Relaxed structures: TiO2

Films of TiO2 with (100) faces were cut to different thicknesses. Each has the bulk's composition, and bare surfaces. The in-plane lattice was held at the bulk's, and all atoms relaxed.

The (100) surface of TiO2 (I41/amd), 3.8 Å film, relaxed in PBEsol (VASP):
12
Lattice="3.7733 0.0001 0 -0.0002 9.564 0 0 0 14.8869" pbc="T T F"
O 2.83 1.798 6.363
O 0.943 7.767 6.363
O 0.943 3.975 6.569
O 2.83 5.589 6.569
Ti 2.83 3.593 6.854
Ti 0.943 5.972 6.854
Ti 2.83 1.19 8.033
Ti 0.943 8.375 8.033
O 0.943 0.807 8.318
O 2.83 8.757 8.318
O 2.83 2.985 8.524
O 0.943 6.58 8.524

The (100) surface of TiO2 (I41/amd), 5.7 Å film, relaxed in PBEsol (VASP):
18
Lattice="3.7733 0.0001 0 -0.0002 9.564 0 0 0 16.7736" pbc="T T F"
O 0.943 3.933 6.19
O 2.83 5.631 6.19
O 2.83 1.775 6.593
Ti 2.83 3.562 6.576
Ti 0.943 6.002 6.576
O 0.943 7.789 6.593
O 0.943 0.765 8.387
Ti 2.83 1.183 8.387
O 2.83 3.593 8.387
O 0.943 5.971 8.387
Ti 0.943 8.382 8.387
O 2.83 8.799 8.387
O 2.83 1.775 10.181
Ti 2.83 3.562 10.198
Ti 0.943 6.002 10.198
O 0.943 7.789 10.181
O 0.943 3.933 10.584
O 2.83 5.631 10.584

The (100) surface of TiO2 (I41/amd), 7.5 Å film, relaxed in PBEsol (VASP):
24
Lattice="3.7733 0.0001 0 -0.0002 9.564 0 0 0 18.6603" pbc="T T F"
O 2.83 1.786 6.444
O 0.943 3.97 6.376
O 2.83 5.595 6.376
O 0.943 7.779 6.444
Ti 2.83 3.587 6.71
Ti 0.943 5.977 6.71
O 0.943 0.787 8.245
Ti 2.83 1.195 8.174
Ti 0.943 8.37 8.174
O 2.83 8.777 8.245
O 2.83 3.243 8.465
O 0.943 6.321 8.465
O 2.83 1.539 10.195
O 0.943 8.025 10.195
O 0.943 3.995 10.416
O 2.83 5.569 10.416
Ti 2.83 3.588 10.486
Ti 0.943 5.977 10.486
Ti 2.83 1.195 11.95
Ti 0.943 8.369 11.95
O 2.83 2.997 12.216
O 0.943 6.568 12.216
O 0.943 0.813 12.285
O 2.83 8.752 12.285
